Relaxed structures: Ta2O5

A uniaxial stress strained Ta2O5 along [100]. Positive strain is tensile. The atoms and the rest of the lattice relaxed, so that the only stress is the imposed one.

Ta2O5 (Cmmm), -0.8% uniaxial strain along [100], relaxed in r2SCAN (VASP):
{"group": "Cmmm", "cell": {"a": 3.815, "b": 13.111, "c": 3.866}, "sites": [["O", "2a", 0, 0, 0], ["O", "4i", 0, 0.3142, 0], ["O", "4j", 0, 0.1485, 0.5], ["Ta", "4i", 0, 0.1451, 0]]}

Ta2O5 (Cmmm), -0.8% uniaxial strain along [100], relaxed in PBEsol (VASP):
{"group": "Cmmm", "cell": {"a": 3.813, "b": 13.078, "c": 3.867}, "sites": [["O", "2a", 0, 0, 0], ["O", "4i", 0, 0.314, 0], ["O", "4j", 0, 0.1486, 0.5], ["Ta", "4i", 0, 0.1455, 0]]}

Ta2O5 (Cmmm), +0.8% uniaxial strain along [100], relaxed in r2SCAN (VASP):
{"group": "Cmmm", "cell": {"a": 3.876, "b": 13.001, "c": 3.863}, "sites": [["O", "2a", 0, 0, 0], ["O", "4i", 0, 0.3155, 0], ["O", "4j", 0, 0.1503, 0.5], ["Ta", "4i", 0, 0.1464, 0]]}

Ta2O5 (Cmmm), +0.8% uniaxial strain along [100], relaxed in PBEsol (VASP):
{"group": "Cmmm", "cell": {"a": 3.875, "b": 12.964, "c": 3.864}, "sites": [["O", "2a", 0, 0, 0], ["O", "4i", 0, 0.3155, 0], ["O", "4j", 0, 0.1506, 0.5], ["Ta", "4i", 0, 0.1468, 0]]}

Ta2O5 (Cmmm), +1.6% uniaxial strain along [100], relaxed in r2SCAN (VASP):
{"group": "Cmmm", "cell": {"a": 3.907, "b": 12.949, "c": 3.862}, "sites": [["O", "2a", 0, 0, 0], ["O", "4i", 0, 0.3161, 0], ["O", "4j", 0, 0.1511, 0.5], ["Ta", "4i", 0, 0.147, 0]]}

Ta2O5 (Cmmm), +1.6% uniaxial strain along [100], relaxed in PBEsol (VASP):
{"group": "Cmmm", "cell": {"a": 3.905, "b": 12.912, "c": 3.863}, "sites": [["O", "2a", 0, 0, 0], ["O", "4i", 0, 0.3163, 0], ["O", "4j", 0, 0.1514, 0.5], ["Ta", "4i", 0, 0.1474, 0]]}

Ta2O5 (Cmmm), +1.6% uniaxial strain along [100], other dimensions held, relaxed in r2SCAN (VASP):
{"group": "Cmmm", "cell": {"a": 3.907, "b": 13.054, "c": 3.865}, "sites": [["O", "2a", 0, 0, 0], ["O", "4i", 0, 0.3156, 0], ["O", "4j", 0, 0.1505, 0.5], ["Ta", "4i", 0, 0.1465, 0]]}

Ta2O5 (Cmmm), +1.6% uniaxial strain along [100], other dimensions held, relaxed in PBEsol (VASP):
{"group": "Cmmm", "cell": {"a": 3.905, "b": 13.018, "c": 3.866}, "sites": [["O", "2a", 0, 0, 0], ["O", "4i", 0, 0.3156, 0], ["O", "4j", 0, 0.1507, 0.5], ["Ta", "4i", 0, 0.1469, 0]]}
